Relaxed structures: HfZr5Ti4Si6

Biaxial strain was applied to HfZr5Ti4Si6 in the (001) plane. Positive strain is tensile. Indices refer to the conventional cell of the ordered crystal (Amm2). On the hexagonal axes of the simpler crystal in which Zr and Hf aren't told apart, (001) is of the type {11-20}. The atoms and the rest of the lattice relaxed, so that the only stress is the imposed one.

HfZr5Ti4Si6 (Amm2), +1% biaxial strain in the (001) plane, relaxed in PBE (GPAW):
{"group": "Amm2", "cell": {"a": 5.375, "b": 13.612, "c": 7.76}, "sites": [["Hf", "2a", 0, 0, 0.7495], ["Si", "2a", 0, 0, 0.3987], ["Si", "2b", 0.5, 0, 0.6023], ["Si", "4d", 0, 0.1981, 0.8013], ["Si", "4e", 0.5, 0.1985, 0.1985], ["Ti", "8f", 0.2499, 0.1664, 0.5], ["Zr", "2b", 0.5, 0, 0.2508], ["Zr", "4d", 0, 0.1265, 0.1269], ["Zr", "4e", 0.5, 0.1262, 0.8726]]}

HfZr5Ti4Si6 (Amm2), +2% biaxial strain in the (001) plane, relaxed in PBE (GPAW):
{"group": "Amm2", "cell": {"a": 5.428, "b": 13.746, "c": 7.719}, "sites": [["Hf", "2a", 0, 0, 0.7517], ["Si", "2a", 0, 0, 0.3989], ["Si", "2b", 0.5, 0, 0.6021], ["Si", "4d", 0, 0.1976, 0.8017], ["Si", "4e", 0.5, 0.198, 0.1981], ["Ti", "8f", 0.2499, 0.1661, 0.5], ["Zr", "2b", 0.5, 0, 0.2486], ["Zr", "4d", 0, 0.1274, 0.1286], ["Zr", "4e", 0.5, 0.1271, 0.871]]}

HfZr5Ti4Si6 (Amm2), +3% biaxial strain in the (001) plane, relaxed in PBE (GPAW):
{"group": "Amm2", "cell": {"a": 5.481, "b": 13.881, "c": 7.68}, "sites": [["Hf", "2a", 0, 0, 0.7539], ["Si", "2a", 0, 0, 0.399], ["Si", "2b", 0.5, 0, 0.6019], ["Si", "4d", 0, 0.1971, 0.802], ["Si", "4e", 0.5, 0.1976, 0.1978], ["Ti", "8f", 0.2499, 0.1659, 0.5], ["Zr", "2b", 0.5, 0, 0.2463], ["Zr", "4d", 0, 0.1283, 0.1301], ["Zr", "4e", 0.5, 0.128, 0.8694]]}

HfZr5Ti4Si6 (Amm2), +3% biaxial strain in the (001) plane, other dimensions held, relaxed in PBE (GPAW):
{"group": "Amm2", "cell": {"a": 5.481, "b": 13.881, "c": 7.802}, "sites": [["Hf", "2a", 0, 0, 0.7499], ["Si", "2a", 0, 0, 0.3978], ["Si", "2b", 0.5, 0, 0.6032], ["Si", "4d", 0, 0.197, 0.8021], ["Si", "4e", 0.5, 0.1975, 0.1977], ["Ti", "8f", 0.2499, 0.1662, 0.5001], ["Zr", "2b", 0.5, 0, 0.2503], ["Zr", "4d", 0, 0.1282, 0.1292], ["Zr", "4e", 0.5, 0.1279, 0.8703]]}
